Orthorhombic CrFeH from first principles

CrFeH was built from TiFeH (Pmma) by replacing Ti by Zr, then replacing Zr by Cr.

How was it computed?
We optimised the atoms and lattice with plane-wave PBEsol in VASP, keeping the symmetry. We then ran the hybrid HSE06 (our DFT code) on the result. For comparison we relaxed it with the machine-learned potential SevenNet-l3i5 and r2SCAN (our DFT code).

Computing times, on virtual CPUs of a shared AMD EPYC server
Method | k-points | One run
PBEsol (VASP) | 9×12×9 | not given
r2SCAN (our DFT code) | 9×12×9 | 26 s on 1 CPU
HSE06 (our DFT code) | 7×10×7 | 95 s on 2 CPUs
HISS (our DFT code) | 7×10×7 | 79 s on 2 CPUs
RPA@PBEsol (VASP) | n/a | not given
SevenNet-l3i5 | n/a | under 1 s on 1 CPU
PBEsol+DMFT (w2dynamics) | 16×10×10 | not given
One run is the wall time to compute the 6-atom cell from scratch, at fixed geometry with those k-points, plus any analysis of its bands, orbitals and charges, which differs between methods. The RPA's time for a cell covers about twenty starts of its program, on the primitive cell and several k-meshes, which count as one run. DMFT's k-points and times are for primitive cells, which can have fewer atoms, and one run covers its bands and all the iterations of its loop.

The properties listed below are for a state with no moment on Cr or Fe. HSE06 tends to make a metal's bands too wide and its moments too large, so a GGA is often nearer to measurement. The density of states is a broadened average over interpolated bands, and can be 20% or more from the value at the Fermi level itself.

What does the calculation predict?
Property | Method and value
Formation energy (eV/atom) | PBEsol gives −0.077, SevenNet-l3i5 gives 0.051, r2SCAN gives 0.310
Volume per atom (Å³) | PBEsol gives 7.61, SevenNet-l3i5 gives 7.97, r2SCAN gives 7.69
Bulk modulus (GPa) | SevenNet-l3i5 gives 237
Density of states at E_F (states/eV per atom) | PBEsol gives 0.78, HSE06 gives 0.47, r2SCAN gives 0.73
Shear modulus (GPa) | SevenNet-l3i5 gives 59
Debye temperature from elasticity (K) | SevenNet-l3i5 gives 471
Highest phonon at Γ (cm⁻¹) | SevenNet-l3i5 gives 1473

It has no band gap in PBEsol, and the states at the Fermi level are mainly Fe d and Cr d. It has none in HSE06 or HISS either. Dynamical mean-field theory (PBEsol+DMFT in w2dynamics; U = 4.5 eV and J = 0.7 eV on Cr d; U = 6.6 eV and J = 0.82 eV on Fe d) describes the paramagnet at 600 K. Such results depend on U and J. The paramagnet is a Fermi liquid. It has a mass enhancement of 1.4 and no large unscreened d moment.

What is known of its stability?
At 0 K, PBEsol in our DFT code finds no imaginary vibration at the zone centre. The RPA's numerical error is about 5 meV per atom in a crystal with a clear gap and 15 in one without (40 in a magnetic metal), or at times three times that, so it doesn't resolve smaller differences. Its formation energies count from magnetic elements whose own energies can be 0.1 to 0.2 eV per atom off. In RPA@PBEsol (VASP), at the PBEsol geometry and so with some strain energy, this crystal's formation energy from the elements is 0.095 eV/atom.

Where are the atoms?
The crystal is orthorhombic (Pmma). Its primitive cell in extended XYZ format, in Å:
6
Lattice="4.0766 0 0 0 2.5681 0 0 0 4.362" pbc="T T T"
H 2.038 1.284 0
H 0 1.284 0
Cr 3.057 0 0.848
Cr 1.019 0 3.514
Fe 3.057 1.284 2.898
Fe 1.019 1.284 1.464